Relaxed structures: Pt2GeSi

In Pt2GeSi, every Pt atom was replaced by Co, Ni, Pd or Ir. Each began in the structure of Pt2GeSi, and the atoms and the lattice relaxed within its symmetry.

Co2GeSi (Pmn21), spin-polarized, relaxed in PBEsol (VASP):
{"group": "Pmn2_1", "cell": {"a": 2.961, "b": 5.386, "c": 5.997}, "sites": [["Co", "2a", 0, 0.2633, 0.6963], ["Co", "2a", 0, 0.7446, 0.8023], ["Ge", "2a", 0, 0.9428, 0.4392], ["Si", "2a", 0, 0.4418, 0.0622]]}

Ni2GeSi (Pmn21), relaxed in PBEsol (VASP):
{"group": "Pmn2_1", "cell": {"a": 3.353, "b": 5.279, "c": 5.634}, "sites": [["Ge", "2a", 0, 0.9356, 0.4154], ["Ni", "2a", 0, 0.2703, 0.6867], ["Ni", "2a", 0, 0.7459, 0.8124], ["Si", "2a", 0, 0.4334, 0.0855]]}

Co2GeSi (Pmn21), held on the lattice of Pt2GeSi, relaxed in PBEsol (VASP):
{"group": "Pmn2_1", "cell": {"a": 3.627, "b": 5.708, "c": 6.002}, "sites": [["Co", "2a", 0, 0.2594, 0.7135], ["Co", "2a", 0, 0.7276, 0.7852], ["Ge", "2a", 0, 0.9579, 0.4147], ["Si", "2a", 0, 0.457, 0.0866]]}
